Relaxed structures: TiSnS4

One point defect at a time was put into TiSnS4: Ti vacancy; S interstitial; O interstitial. The perfect cell has 24 atoms. Its lattice was held, and the atoms relaxed.

A neutral Ti vacancy in TiSnS4 (P3m1), 24-atom cell, spin-polarized, relaxed in PBE+D3(BJ) (VASP):
{"group": "P3m1", "cell": {"a": 7.06, "c": 11.487}, "sites": [["S", "1a", 0, 0, 0.2571], ["S", "1b", "1/3", "2/3", 0.5065], ["S", "1b", "1/3", "2/3", 0.9892], ["S", "1c", "2/3", "1/3", 0.7488], ["S", "3d", 0.168, 0.3359, 0.7353], ["S", "3d", 0.333, 0.1665, 0.9899], ["S", "3d", 0.3439, 0.172, 0.5159], ["S", "3d", 0.5003, 0.0005, 0.2568], ["Sn", "1c", "2/3", "1/3", 0.123], ["Sn", "3d", 0.1664, 0.3329, 0.1236], ["Ti", "3d", 0, 0.5, 0.6279]]}

A neutral S interstitial in TiSnS4 (P3m1), 24-atom cell, relaxed in PBE+D3(BJ) (VASP):
25
Lattice="3.53 0 6.1142 3.53 0 -6.1142 0 11.4872 0" pbc="T T T"
S 3.598 2.846 -4.108
Ti 3.645 6.962 -4.07
S 1.861 11.291 -3.043
S 4.547 5.456 -2.366
S 3.488 8.586 -2.196
Sn 3.627 1.366 -2.048
Ti 1.658 7.422 -1.142
S 5.408 2.838 -0.986
S 1.86 2.891 -1.036
Ti 5.232 7.362 -0.947
S 3.419 5.983 -0.123
S 0.122 11.291 -0.031
S 3.6 11.295 -0.031
Sn 5.396 1.259 1.006
Sn 1.866 1.366 1
S 1.659 8.587 0.97
S 5.352 8.629 0.991
Ti 3.613 7.364 1.856
S 3.677 2.839 2.012
S 2.043 5.456 1.976
S 5.145 5.92 2.995
S 1.851 11.331 3.035
S 3.363 8.59 3.92
Sn 3.63 1.349 4.062
S 3.455 5.918 5.925

A neutral O interstitial in TiSnS4 (P3m1), 24-atom cell, relaxed in PBE+D3(BJ) (VASP):
25
Lattice="3.53 0 6.1142 3.53 0 -6.1142 0 11.4872 0" pbc="T T T"
S 3.644 2.958 -4.039
Ti 3.609 7.47 -4.025
S 1.835 11.422 -3.007
S 5.212 5.96 -2.92
Sn 3.602 1.459 -1.987
S 3.361 8.579 -1.935
S 1.832 2.976 -0.977
S 5.363 2.984 -0.964
Ti 5.252 7.416 -0.996
Ti 1.667 7.211 -0.715
S 3.611 11.411 0.045
S 3.431 5.89 0.059
S 0.063 11.409 0.052
S 6.93 5.924 0.161
Sn 1.844 1.422 1.063
Sn 5.371 1.463 1.072
S 1.841 8.644 1.119
S 5.194 8.631 1.189
S 3.59 2.968 2.087
Ti 3.646 7.042 2.238
S 5.598 5.628 2.397
S 1.831 11.409 3.122
O 4.663 6.139 3.721
Sn 3.597 1.453 4.129
S 3.43 8.671 4.208
